Relaxed structures: Ag5CuSn2

A uniaxial stress strained Ag5CuSn2 along [100]. Positive strain is tensile. Indices refer to the conventional cell of the ordered crystal (Pmm2). The atoms and the rest of the lattice relaxed, so that the only stress is the imposed one.

Ag5CuSn2 (Pmm2), relaxed in PBE (CP2K):
{"group": "Pmm2", "cell": {"a": 4.823, "b": 5.951, "c": 5.251}, "sites": [["Ag", "1c", 0.5, 0, 0.6807], ["Ag", "2g", 0, 0.2565, 0.8434], ["Ag", "2h", 0.5, 0.2543, 0.1614], ["Cu", "1b", 0, 0.5, 0.3257], ["Sn", "1a", 0, 0, 0.3371], ["Sn", "1d", 0.5, 0.5, 0.6469]]}

Ag5CuSn2 (Pmm2), -1.5% uniaxial strain along [100], relaxed in PBE (CP2K):
{"group": "Pmm2", "cell": {"a": 4.75, "b": 5.962, "c": 5.307}, "sites": [["Ag", "1c", 0.5, 0, 0.6829], ["Ag", "2g", 0, 0.2564, 0.8442], ["Ag", "2h", 0.5, 0.2551, 0.1609], ["Cu", "1b", 0, 0.5, 0.3249], ["Sn", "1a", 0, 0, 0.3383], ["Sn", "1d", 0.5, 0.5, 0.6436]]}

Ag5CuSn2 (Pmm2), -0.75% uniaxial strain along [100], relaxed in PBEsol (VASP):
{"group": "Pmm2", "cell": {"a": 4.677, "b": 5.833, "c": 5.116}, "sites": [["Ag", "1c", 0.5, 0, 0.6779], ["Ag", "2g", 0, 0.2567, 0.841], ["Ag", "2h", 0.5, 0.2547, 0.164], ["Cu", "1b", 0, 0.5, 0.3286], ["Sn", "1a", 0, 0, 0.3334], ["Sn", "1d", 0.5, 0.5, 0.6503]]}

Ag5CuSn2 (Pmm2), -0.75% uniaxial strain along [100], relaxed in PBE (CP2K):
{"group": "Pmm2", "cell": {"a": 4.786, "b": 5.958, "c": 5.276}, "sites": [["Ag", "1c", 0.5, 0, 0.6817], ["Ag", "2g", 0, 0.2565, 0.8437], ["Ag", "2h", 0.5, 0.2547, 0.1612], ["Cu", "1b", 0, 0.5, 0.3258], ["Sn", "1a", 0, 0, 0.3374], ["Sn", "1d", 0.5, 0.5, 0.6454]]}

Ag5CuSn2 (Pmm2), +0.75% uniaxial strain along [100], relaxed in PBEsol (VASP):
{"group": "Pmm2", "cell": {"a": 4.747, "b": 5.81, "c": 5.085}, "sites": [["Ag", "1c", 0.5, 0, 0.6767], ["Ag", "2g", 0, 0.2564, 0.8409], ["Ag", "2h", 0.5, 0.254, 0.1635], ["Cu", "1b", 0, 0.5, 0.3287], ["Sn", "1a", 0, 0, 0.3339], ["Sn", "1d", 0.5, 0.5, 0.6518]]}

Ag5CuSn2 (Pmm2), +0.75% uniaxial strain along [100], relaxed in PBE (CP2K):
{"group": "Pmm2", "cell": {"a": 4.859, "b": 5.937, "c": 5.24}, "sites": [["Ag", "1c", 0.5, 0, 0.6822], ["Ag", "2g", 0, 0.2562, 0.8437], ["Ag", "2h", 0.5, 0.2538, 0.1632], ["Cu", "1b", 0, 0.5, 0.3155], ["Sn", "1a", 0, 0, 0.3393], ["Sn", "1d", 0.5, 0.5, 0.649]]}

Ag5CuSn2 (Pmm2), +1.5% uniaxial strain along [100], relaxed in PBEsol (VASP):
{"group": "Pmm2", "cell": {"a": 4.783, "b": 5.8, "c": 5.07}, "sites": [["Ag", "1c", 0.5, 0, 0.6764], ["Ag", "2g", 0, 0.2564, 0.8409], ["Ag", "2h", 0.5, 0.2537, 0.1633], ["Cu", "1b", 0, 0.5, 0.3289], ["Sn", "1a", 0, 0, 0.334], ["Sn", "1d", 0.5, 0.5, 0.6525]]}

Ag5CuSn2 (Pmm2), +1.5% uniaxial strain along [100], relaxed in PBE (CP2K):
{"group": "Pmm2", "cell": {"a": 4.895, "b": 5.929, "c": 5.22}, "sites": [["Ag", "1c", 0.5, 0, 0.6812], ["Ag", "2g", 0, 0.2562, 0.8434], ["Ag", "2h", 0.5, 0.2534, 0.1631], ["Cu", "1b", 0, 0.5, 0.3168], ["Sn", "1a", 0, 0, 0.339], ["Sn", "1d", 0.5, 0.5, 0.65]]}

Ag5CuSn2 (Pmm2), +1.5% uniaxial strain along [100], other dimensions held, relaxed in PBEsol (VASP):
{"group": "Pmm2", "cell": {"a": 4.783, "b": 5.822, "c": 5.099}, "sites": [["Ag", "1c", 0.5, 0, 0.677], ["Ag", "2g", 0, 0.2564, 0.8413], ["Ag", "2h", 0.5, 0.2538, 0.1632], ["Cu", "1b", 0, 0.5, 0.3282], ["Sn", "1a", 0, 0, 0.3342], ["Sn", "1d", 0.5, 0.5, 0.6518]]}

Ag5CuSn2 (Pmm2), +1.5% uniaxial strain along [100], other dimensions held, relaxed in PBE (CP2K):
{"group": "Pmm2", "cell": {"a": 4.895, "b": 5.95, "c": 5.253}, "sites": [["Ag", "1c", 0.5, 0, 0.68], ["Ag", "2g", 0, 0.2564, 0.8438], ["Ag", "2h", 0.5, 0.2536, 0.1608], ["Cu", "1b", 0, 0.5, 0.3257], ["Sn", "1a", 0, 0, 0.3377], ["Sn", "1d", 0.5, 0.5, 0.6475]]}
